Cubic KSrHgSb from first principles

The starting structure is a calculated one from the Alexandria database (agm001398369).

Method
We optimised the atoms and lattice with plane-wave r2SCAN in VASP, keeping the symmetry. For comparison we relaxed it with PBEsol (VASP).

Computing times, on virtual CPUs of a shared Intel Xeon server
Method | k-points | One run
r2SCAN (VASP) | 6×6×6 | not given
PBEsol (VASP) | 6×6×6 | not given
r2SCAN+D3(BJ) (GPAW) | 6×6×6 | 2 min on 2 CPUs
DD-PBE0 (VASP) | 3×3×3 | not given
HSE06 (VASP) | 3×3×3 | not given
One run is the wall time to compute the 4-atom cell from scratch, at fixed geometry with those k-points, plus any analysis of its bands, orbitals and charges, which differs between methods. One run of DD-PBE0 (VASP) leaves out the run for its permittivity.

Spin-orbit coupling is left out of the properties listed below, though the crystal holds Hg and Sb. For the thermal conductivity, force constants were fitted to randomly displaced supercells, with k-meshes of their own, for the phonons' Boltzmann equation with three-phonon, four-phonon and isotope scattering. The crystal is perfect, ordered and at its 0 K volume, and conduction and scattering by electrons are left out. With r2SCAN or PBEsol, half of about 90 measured crystals came within a fifth and nine in ten within a factor of 2, not counting the softest and most anharmonic, for which no value is given. Heat that tunnels between modes is added, by Wigner's formula. Where no program gave Born charges under r2SCAN, PBEsol's were used, which in eleven tests changed a value by up to 4%. Where vibrations are sensitive to thermal motion, as here, PBEsol has typically come out a sixth too low. A random alloy can conduct several times less than an ordered one, and tens of times less if its masses differ widely.

Structure
Cubic, F-43m (No. 216), with a = 8.103 Å
K 4a (0, 0, 0)
Sr 4b (0, 0, 1/2)
Sb 4d (1/4, 1/4, 3/4)
Hg 4c (1/4, 1/4, 1/4)

Stability
At 0 K, r2SCAN finds no imaginary vibration at the zone centre, though the machine-learned potential PET-MAD-S 1.6 finds a vibration that is very soft or unstable.

Properties
Property | Method and value
Band gap (eV) | r2SCAN gives 1.26, PBEsol gives 0.93
Formation energy (eV/atom) | r2SCAN gives −0.767, PBEsol gives −0.634
Volume per atom (Å³) | r2SCAN gives 33.25, PBEsol gives 31.81
Mean lattice thermal conductivity at 300 K (W/(m K)) | r2SCAN gives 0.672

In r2SCAN the gap is indirect; the conduction edge is mainly Hg p and Sr d.